Tetragonal YTiMoIr2 from first principles

This crystal was built from YTiNbIr2 (I-4m2) by replacing Nb by Mo.

Method
Structure relaxed by r2SCAN in our DFT code. Relaxed separately: PBEsol (our DFT code).

Computing times, on virtual CPUs of a shared AMD EPYC server
Method | k-points | One run
r2SCAN (our DFT code) | 8×8×8 | 42 s on 1 CPU
PBEsol (our DFT code) | 8×8×8 | 33 s on 1 CPU
r2SCAN+D3(BJ)-ATM (our DFT code) | 8×8×8 | 37 s on 1 CPU
MS-B86bl (VASP) | 8×8×8 | not given
HSE06 (our DFT code) | 7×7×7 | 64 s on 4 CPUs
HSE12 (our DFT code) | 7×7×7 | 66 s on 4 CPUs
One run is the wall time to compute the 5-atom cell from scratch, at fixed geometry with those k-points, plus any analysis of its bands, orbitals and charges, which differs between methods.

The plasma energy is the unscreened one, from the bands' slopes on the Fermi surface, which was sampled on a fine grid of its own, and not on the k-mesh. It is not the plasmon's energy, which is shifted by transitions between bands. Among metals that have been measured, Drude fits to optical data mostly come within 10% of such values for simple and noble metals. They are up to about 40% lower for transition metals and their compounds, and lower still for strongly correlated ones. The mean over directions is a root mean square. Spin-orbit coupling can matter with Ir: in tests on metals with 5d elements, it lowered the plasma energy by 5% typically and 17% at most. The resistivity is only the part that phonons cause in a perfect, ordered crystal, by the Boltzmann equation with harmonic phonons and no thermal expansion. In tests, half of 74 compounds measured 1.1 to 2 times r2SCAN's value, or 1.2 to 2.1 times PBEsol's, in part from their defects. A quarter measured more, carbides often several times as much, and a few about a third less than was computed. Spin-orbit coupling is left out, and can matter with Ir: in tests with Ta, W, Re, Ir and Pt, leaving it out put the resistivity 4 to 36% low. The mean over directions is the inverse of the mean conductivity, and is near a polycrystal's value.

Structure
The crystal is tetragonal (I-4m2). Its primitive cell in POSCAR format:
YTiMoIr2
1.0
-4.3053 0 0
0 4.3053 0
2.1527 -2.1527 -5.1876
Ti Y Mo Ir
1 1 1 2
Direct
0.25 0.75 0.5
0 0 0
0.75 0.25 0.5
0.6248 0.6248 0.2496
0.3752 0.3752 0.7504

Properties
Method | Formation energy (eV/atom) | Volume per atom (Å³) | Resistivity from phonons at 300 K (mean over directions), in μΩ cm | Drude plasma energy (mean over directions), in eV
r2SCAN | −0.667 | 19.23 | 29.5 | 3.80
PBEsol | −0.542 | 18.84 | 27.3 | 3.77

It has no band gap in r2SCAN. It has none in HSE06 or HSE12 either.

Stability
At 0 K, r2SCAN finds no imaginary vibration in a supercell of 135 atoms.